CaMgTi2O6 (Pmn21)

This crystal was built from CaTiO3 (Pnma) by replacing 50% of the Ca by Mg in an ordered pattern.

VASP relaxed the cell in HSE06, with PBE PAW potentials (O, Mg, Ca_sv, Ti_sv), a 520 eV cutoff, Gaussian smearing of 0.02 eV, 25% exact exchange screened at 0.2 1/Å, and energies, forces and stresses corrected to twice the k-points along each axis by r2SCAN's change. A copy was also relaxed with r2SCAN (VASP) and the machine-learned potential MACE-MPA-0.

Computing times, on virtual CPUs of a shared Intel Xeon server
Method | k-points | One run
HSE06 (VASP) | 3×2×3 | 16 min on 16 CPUs
r2SCAN (VASP) | 4×3×4 | 3.9 min on 2 CPUs
rSCAN (VASP) | 4×3×4 | 4.9 min on 2 CPUs
DD-RSH-CAM (VASP) | 2×2×2 | 5.2 min on 12 CPUs
MACE-MPA-0 | n/a | under 1 s on 1 CPU
One run is the wall time to compute the 20-atom cell from scratch, at fixed geometry with those k-points, plus any analysis of its bands, orbitals and charges, which differs between methods. One run of DD-RSH-CAM (VASP) leaves out the run for its permittivity. Semilocal runs correct the energies, forces and stresses of HSE06 (VASP) for a coarse k-mesh, and a single run's time leaves them out.

The HSE06 k-mesh is coarse, which can put its gap about 0.1 eV off.

data_CaMgTi2O6
_symmetry_space_group_name_H-M 'Pmn21'
_symmetry_Int_Tables_number 31
_cell_length_a 7.474
_cell_length_b 5.38
_cell_length_c 5.204
_cell_angle_alpha 90
_cell_angle_beta 90
_cell_angle_gamma 90
loop_
_atom_site_label
_atom_site_fract_x
_atom_site_fract_y
_atom_site_fract_z
O1 0 0.7938 0.0857
O2 0 0.2743 0.3723
O3 0.3049 0.0311 0.2192
O4 0.3081 0.5556 0.3134
Mg1 0 0.1938 0.9761
Ca1 0 0.7031 0.5098
Ti1 0.2506 0.2494 0.4955

Band gap (eV): HSE06 gives 4.12, r2SCAN gives 3.00
Formation energy (eV/atom): HSE06 gives −3.166, r2SCAN gives −3.326, MACE-MPA-0 gives −3.141
Volume per atom (Å³): HSE06 gives 10.46, r2SCAN gives 10.55, MACE-MPA-0 gives 10.85
Harmonic-mean hole mass (m_e): r2SCAN gives 0.88

In HSE06 the gap is direct; the valence edge is mainly O p; the conduction edge is mainly Ti d.

At 0 K, MACE-MPA-0 finds it unstable, with imaginary vibration at the zone centre (down to 130i cm⁻¹).